Relaxed structures: AgAsF4

In AgAsF4, every Ag atom was replaced by Na, K or Au. Each began in the structure of AgAsF4, and the atoms and the lattice relaxed within its symmetry.

AuAsF4 (Pmn21), held on the lattice of AgAsF4, relaxed in PBEsol (VASP):
{"group": "Pmn2_1", "cell": {"a": 3.402, "b": 6.073, "c": 7.437}, "sites": [["As", "2a", 0, 0.5142, 0.5827], ["Au", "2a", 0, 0.9723, 0.8505], ["F", "2a", 0, 0.1453, 0.6045], ["F", "2a", 0, 0.2838, 0.1345], ["F", "2a", 0, 0.6221, 0.9586], ["F", "2a", 0, 0.6529, 0.3692]]}
